Relaxed structures: WMoO6

In WMoO6, one O atom in 24 (next to 1 W) was replaced by N or P. All runs used one cell of 32 atoms, in which the atoms and the lattice relaxed.

P substituting for O (next to 1 W) in WMoO6 (P4cc), 1 in 24, spin-polarized, relaxed in r2SCAN (VASP):
{"group": "I4", "cell": {"a": 7.385, "c": 16.788}, "sites": [["Mo", "4b", 0, 0.5, 0.1018], ["Mo", "4b", 0, 0.5, 0.3582], ["O", "2a", 0, 0, 0.5127], ["O", "2a", 0, 0, 0.7518], ["O", "2a", 0, 0, 0.9926], ["O", "4b", 0, 0.5, 0], ["O", "4b", 0, 0.5, 0.2564], ["O", "8c", 0.0402, 0.2513, 0.3851], ["O", "8c", 0.0419, 0.7468, 0.6291], ["O", "8c", 0.0436, 0.2497, 0.8728], ["O", "8c", 0.0479, 0.7498, 0.1129], ["P", "2a", 0, 0, 0.2533], ["W", "2a", 0, 0, 0.1157], ["W", "2a", 0, 0, 0.4077], ["W", "2a", 0, 0, 0.6468], ["W", "2a", 0, 0, 0.8864]]}

P substituting for O (next to 1 W) in WMoO6 (P4cc), 1 in 24, spin-polarized, relaxed in PBEsol (VASP):
{"group": "I4", "cell": {"a": 7.441, "c": 16.477}, "sites": [["Mo", "4b", 0, 0.5, 0.1044], ["Mo", "4b", 0, 0.5, 0.3595], ["O", "2a", 0, 0, 0.5144], ["O", "2a", 0, 0, 0.7535], ["O", "2a", 0, 0, 0.9924], ["O", "4b", 0, 0.5, 0.255], ["O", "4b", 0, 0.5, 0.4999], ["O", "8c", 0.0313, 0.2509, 0.3845], ["O", "8c", 0.0338, 0.2503, 0.8726], ["O", "8c", 0.0339, 0.7473, 0.6295], ["O", "8c", 0.0381, 0.7493, 0.114], ["P", "2a", 0, 0, 0.2536], ["W", "2a", 0, 0, 0.1124], ["W", "2a", 0, 0, 0.4064], ["W", "2a", 0, 0, 0.6449], ["W", "2a", 0, 0, 0.8817]]}
